Monoclinic Mg5Al2 from first principles

Mg5Al2 was modelled from Mg5In2 (C2/m) by replacing In by Al.

Method
We optimised the atoms and lattice with plane-wave PBE in VASP, keeping the symmetry. For comparison we relaxed it with the machine-learned potential PET-MAD-S 1.6.

Computing times, on virtual CPUs of a shared server
Method | k-points | One run
PBE (VASP) | 6×6×5 | 2.3 min on 2 CPUs
r2SCAN (VASP) | 6×6×5 | 8.6 min on 2 CPUs
PET-MAD-S 1.6 | n/a | under 1 s on 1 CPU
One run is the wall time to compute the 14-atom cell from scratch, at fixed geometry with those k-points, plus any analysis of its bands, orbitals and charges, which differs between methods.

The relaxed crystal lies within 0.1 Å of the higher symmetry Ibam. In a test of crystals so near a higher symmetry, about one in twenty had stopped over 1 meV per atom short of its minimum. The density of states is a broadened average over interpolated bands, and can be 20% or more from the value at the Fermi level itself.

Structure
{"space_group": "C2/m (No. 12)", "abc_angstrom": [15.475, 6.075, 7.197], "angles": [90, 117.25, 90], "sites": [["Mg", "4i", 0.4136, 0, 0.0732], ["Mg", "4i", 0.0848, 0, 0.2427], ["Mg", "4h", 0, 0.2496, 0.5], ["Mg", "8j", 0.2671, 0.2496, 0.2694], ["Al", "4i", 0.6218, 0, 0.3554], ["Al", "4i", 0.8764, 0, 0.111]]}

Properties
Formation energy (eV/atom): PBE gives 0.010, PET-MAD-S 1.6 gives 0.008
Volume per atom (Å³): PBE gives 21.48, PET-MAD-S 1.6 gives 21.10
Bulk modulus (GPa): PET-MAD-S 1.6 gives 47
Density of states within 0.4 eV of E_F (states/eV per atom): PBE gives 0.38

It has no band gap in PBE, and the states at the Fermi level are mainly Al p, Mg p and Mg s.

Stability
At 0 K, PET-MAD-S 1.6 finds no imaginary vibration at the zone centre.